Relaxed structures: MnCr2B4

In MnCr2B4, a fraction x of the Cr atoms was replaced by W. Every composition used one cell of 14 atoms with 4 of these sites, and the atoms and the lattice relaxed.

MnCr2B4 (Immm), spin-polarized, relaxed in PBEsol (VASP):
{"group": "Immm", "cell": {"a": 2.89, "b": 2.92, "c": 12.886}, "sites": [["B", "4i", 0, 0, 0.4341], ["B", "4j", 0, 0.5, 0.3596], ["Cr", "4j", 0, 0.5, 0.186], ["Mn", "2a", 0, 0, 0]]}

MnW2B4 (Immm), spin-polarized, relaxed in PBEsol (VASP):
{"group": "Immm", "cell": {"a": 3.037, "b": 3.094, "c": 13.614}, "sites": [["B", "4i", 0, 0, 0.4382], ["B", "4j", 0, 0.5, 0.1311], ["Mn", "2a", 0, 0, 0], ["W", "4j", 0, 0.5, 0.3156]]}
